ZnGeNBi (P3m1)

ZnGeNBi was modelled from ZnGeNAs (P3m1; itself made from GaN by substitution) by replacing As by Bi.

How was it computed?
PBE: plane-wave DFT (VASP), gave the structure
MACE-MPA-0: machine-learned potential, relaxed for itself

Computing times, on virtual CPUs of a shared server
Method | k-points | One run
PBE (VASP) | 12×12×6 | 2.2 min on 1 CPU
r2SCAN (VASP) | 12×12×6 | 8.3 min on 2 CPUs
MACE-MPA-0 | n/a | under 1 s on 1 CPU
One run is the wall time to compute the 4-atom cell from scratch, at fixed geometry with those k-points, plus any analysis of its bands, orbitals and charges, which differs between methods.

An atom moved by 0.8 Å as the cell relaxed, so its bonds may not be those that it was built with. The cell's proportions changed by 51% as it relaxed. A machine-learned potential finds that this structure, once disturbed, distorts and gains at least 74 meV per atom. The density of states is a broadened average over interpolated bands, and can be 20% or more from the value at the Fermi level itself. The Fermi velocity is from interpolated bands, which at times puts it 10 to 20% too low.

Where are the atoms?
The crystal is trigonal (P3m1). Its primitive cell in JSON:
{"lattice_angstrom": [[1.6825, 2.9141, 0.0], [1.6825, -2.9141, 0.0], [0.0, 0.0, -8.623]], "species": ["N", "Zn", "Ge", "Bi"], "fractional": [[0.6667, 0.3333, 0.6248], [0.0, 0.0, 0.5623], [0.6667, 0.3333, 0.8364], [0.0, 0.0, 0.2265]]}

What does the calculation predict?
Property | PBE | MACE-MPA-0
Formation energy (eV/atom) | 0.236 | 0.140
Volume per atom (Å³) | 21.14 | 21.59
Bulk modulus (GPa) | n/a | 38
Density of states at E_F (states/eV per atom) | 0.33 | n/a
Mean Fermi velocity (10⁵ m/s) | 6.4 | n/a

It has no band gap in PBE.

What is known of its stability?
At 0 K, MACE-MPA-0 finds it unstable, with imaginary vibration in a supercell of 64 atoms (down to 78i cm⁻¹). In PBE it is unstable against its elements.